Relaxed structures: VS2

The crystal structure of VS2 was changed from Imma to pyrite or octahedral (1T). The composition was held, and the atoms and the lattice relaxed within each structure's symmetry.

VS2 (Imma), spin-polarized, unstable to distortion according to a learned potential, relaxed in PBE+D3(BJ):
{"group": "Imma", "cell": {"a": 4.614, "b": 7.178, "c": 10.393}, "sites": [["S", "4b", 0, 0, 0.5], ["S", "4e", 0, 0.25, 0.8376], ["V", "4e", 0, 0.25, 0.6168]]}

VS2 (Pa-3), spin-polarized, relaxed in PBE+D3(BJ):
{"group": "Pa-3", "cell": {"a": 5.798}, "sites": [["S", "8c", 0.1083, 0.6083, 0.8917], ["V", "4a", 0, 0, 0]]}
